Relaxed structures: Sr2Fe2OS2F2

In Sr2Fe2OS2F2, every Sr atom was replaced by Ca or Ba. Each began in the structure of Sr2Fe2OS2F2, and the atoms and the lattice relaxed within its symmetry.

Sr2Fe2OS2F2 (I4/mmm), spin-polarized, relaxed in PBEsol (VASP):
{"group": "I4/mmm", "cell": {"a": 3.925, "c": 17.857}, "sites": [["F", "4d", 0, 0.5, 0.25], ["Fe", "4c", 0, 0.5, 0], ["O", "2b", 0, 0, 0.5], ["S", "4e", 0, 0, 0.0901], ["Sr", "4e", 0, 0, 0.3317]]}

Ca2Fe2OS2F2 (I4/mmm), held on the lattice of Sr2Fe2OS2F2, spin-polarized, relaxed in PBEsol (VASP):
{"group": "I4/mmm", "cell": {"a": 3.925, "c": 17.857}, "sites": [["Ca", "4e", 0, 0, 0.3246], ["F", "4d", 0, 0.5, 0.25], ["Fe", "4c", 0, 0.5, 0], ["O", "2b", 0, 0, 0.5], ["S", "4e", 0, 0, 0.0949]]}
